Relaxed structures: Hf4Ru3Zn

Hydrostatic pressure was applied to Hf4Ru3Zn. The atoms and the lattice relaxed at each pressure.

Hf4Ru3Zn (P4/mmm), relaxed in r2SCAN+SOC:
{"group": "P4/mmm", "cell": {"a": 3.234, "c": 13.034}, "sites": [["Hf", "2g", 0, 0, 0.1236], ["Hf", "2g", 0, 0, 0.3711], ["Ru", "1c", 0.5, 0.5, 0], ["Ru", "2h", 0.5, 0.5, 0.249], ["Zn", "1d", 0.5, 0.5, 0.5]]}

Hf4Ru3Zn (P4/mmm), at 2 GPa, relaxed in r2SCAN:
{"group": "P4/mmm", "cell": {"a": 3.225, "c": 12.986}, "sites": [["Hf", "2g", 0, 0, 0.1237], ["Hf", "2g", 0, 0, 0.3714], ["Ru", "1c", 0.5, 0.5, 0], ["Ru", "2h", 0.5, 0.5, 0.249], ["Zn", "1d", 0.5, 0.5, 0.5]]}

Hf4Ru3Zn (P4/mmm), at 2 GPa, relaxed in PBEsol:
{"group": "P4/mmm", "cell": {"a": 3.205, "c": 12.891}, "sites": [["Hf", "2g", 0, 0, 0.1238], ["Hf", "2g", 0, 0, 0.3714], ["Ru", "1c", 0.5, 0.5, 0], ["Ru", "2h", 0.5, 0.5, 0.249], ["Zn", "1d", 0.5, 0.5, 0.5]]}

Hf4Ru3Zn (P4/mmm), at 2 GPa, relaxed in r2SCAN+SOC:
{"group": "P4/mmm", "cell": {"a": 3.224, "c": 12.979}, "sites": [["Hf", "2g", 0, 0, 0.1237], ["Hf", "2g", 0, 0, 0.3715], ["Ru", "1c", 0.5, 0.5, 0], ["Ru", "2h", 0.5, 0.5, 0.2492], ["Zn", "1d", 0.5, 0.5, 0.5]]}

Hf4Ru3Zn (P4/mmm), at 2 GPa, relaxed in HSE06:
{"group": "P4/mmm", "cell": {"a": 3.227, "c": 13.034}, "sites": [["Hf", "2g", 0, 0, 0.1231], ["Hf", "2g", 0, 0, 0.3699], ["Ru", "1c", 0.5, 0.5, 0], ["Ru", "2h", 0.5, 0.5, 0.248], ["Zn", "1d", 0.5, 0.5, 0.5]]}

Hf4Ru3Zn (P4/mmm), at 4 GPa, relaxed in r2SCAN:
{"group": "P4/mmm", "cell": {"a": 3.215, "c": 12.932}, "sites": [["Hf", "2g", 0, 0, 0.1239], ["Hf", "2g", 0, 0, 0.3718], ["Ru", "1c", 0.5, 0.5, 0], ["Ru", "2h", 0.5, 0.5, 0.2492], ["Zn", "1d", 0.5, 0.5, 0.5]]}

Hf4Ru3Zn (P4/mmm), at 4 GPa, relaxed in PBEsol:
{"group": "P4/mmm", "cell": {"a": 3.195, "c": 12.837}, "sites": [["Hf", "2g", 0, 0, 0.124], ["Hf", "2g", 0, 0, 0.3719], ["Ru", "1c", 0.5, 0.5, 0], ["Ru", "2h", 0.5, 0.5, 0.2492], ["Zn", "1d", 0.5, 0.5, 0.5]]}

Hf4Ru3Zn (P4/mmm), at 4 GPa, relaxed in r2SCAN+SOC:
{"group": "P4/mmm", "cell": {"a": 3.214, "c": 12.926}, "sites": [["Hf", "2g", 0, 0, 0.1239], ["Hf", "2g", 0, 0, 0.3719], ["Ru", "1c", 0.5, 0.5, 0], ["Ru", "2h", 0.5, 0.5, 0.2494], ["Zn", "1d", 0.5, 0.5, 0.5]]}

Hf4Ru3Zn (P4/mmm), at 4 GPa, relaxed in HSE06:
{"group": "P4/mmm", "cell": {"a": 3.217, "c": 12.977}, "sites": [["Hf", "2g", 0, 0, 0.1233], ["Hf", "2g", 0, 0, 0.3703], ["Ru", "1c", 0.5, 0.5, 0], ["Ru", "2h", 0.5, 0.5, 0.2482], ["Zn", "1d", 0.5, 0.5, 0.5]]}

Hf4Ru3Zn (P4/mmm), at 6 GPa, relaxed in r2SCAN:
{"group": "P4/mmm", "cell": {"a": 3.205, "c": 12.881}, "sites": [["Hf", "2g", 0, 0, 0.124], ["Hf", "2g", 0, 0, 0.3722], ["Ru", "1c", 0.5, 0.5, 0], ["Ru", "2h", 0.5, 0.5, 0.2494], ["Zn", "1d", 0.5, 0.5, 0.5]]}

Hf4Ru3Zn (P4/mmm), at 6 GPa, relaxed in PBEsol:
{"group": "P4/mmm", "cell": {"a": 3.186, "c": 12.786}, "sites": [["Hf", "2g", 0, 0, 0.1241], ["Hf", "2g", 0, 0, 0.3722], ["Ru", "1c", 0.5, 0.5, 0], ["Ru", "2h", 0.5, 0.5, 0.2494], ["Zn", "1d", 0.5, 0.5, 0.5]]}

Hf4Ru3Zn (P4/mmm), at 6 GPa, relaxed in r2SCAN+SOC:
{"group": "P4/mmm", "cell": {"a": 3.204, "c": 12.875}, "sites": [["Hf", "2g", 0, 0, 0.124], ["Hf", "2g", 0, 0, 0.3722], ["Ru", "1c", 0.5, 0.5, 0], ["Ru", "2h", 0.5, 0.5, 0.2495], ["Zn", "1d", 0.5, 0.5, 0.5]]}

Hf4Ru3Zn (P4/mmm), at 6 GPa, relaxed in HSE06:
{"group": "P4/mmm", "cell": {"a": 3.207, "c": 12.923}, "sites": [["Hf", "2g", 0, 0, 0.1234], ["Hf", "2g", 0, 0, 0.3707], ["Ru", "1c", 0.5, 0.5, 0], ["Ru", "2h", 0.5, 0.5, 0.2485], ["Zn", "1d", 0.5, 0.5, 0.5]]}

Hf4Ru3Zn (P4/mmm), at 8 GPa, relaxed in r2SCAN:
{"group": "P4/mmm", "cell": {"a": 3.196, "c": 12.832}, "sites": [["Hf", "2g", 0, 0, 0.1242], ["Hf", "2g", 0, 0, 0.3725], ["Ru", "1c", 0.5, 0.5, 0], ["Ru", "2h", 0.5, 0.5, 0.2496], ["Zn", "1d", 0.5, 0.5, 0.5]]}

Hf4Ru3Zn (P4/mmm), at 8 GPa, relaxed in PBEsol:
{"group": "P4/mmm", "cell": {"a": 3.177, "c": 12.738}, "sites": [["Hf", "2g", 0, 0, 0.1243], ["Hf", "2g", 0, 0, 0.3726], ["Ru", "1c", 0.5, 0.5, 0], ["Ru", "2h", 0.5, 0.5, 0.2495], ["Zn", "1d", 0.5, 0.5, 0.5]]}

Hf4Ru3Zn (P4/mmm), at 8 GPa, relaxed in r2SCAN+SOC:
{"group": "P4/mmm", "cell": {"a": 3.195, "c": 12.827}, "sites": [["Hf", "2g", 0, 0, 0.1242], ["Hf", "2g", 0, 0, 0.3725], ["Ru", "1c", 0.5, 0.5, 0], ["Ru", "2h", 0.5, 0.5, 0.2497], ["Zn", "1d", 0.5, 0.5, 0.5]]}

Hf4Ru3Zn (P4/mmm), at 8 GPa, relaxed in HSE06:
{"group": "P4/mmm", "cell": {"a": 3.198, "c": 12.872}, "sites": [["Hf", "2g", 0, 0, 0.1236], ["Hf", "2g", 0, 0, 0.3711], ["Ru", "1c", 0.5, 0.5, 0], ["Ru", "2h", 0.5, 0.5, 0.2487], ["Zn", "1d", 0.5, 0.5, 0.5]]}
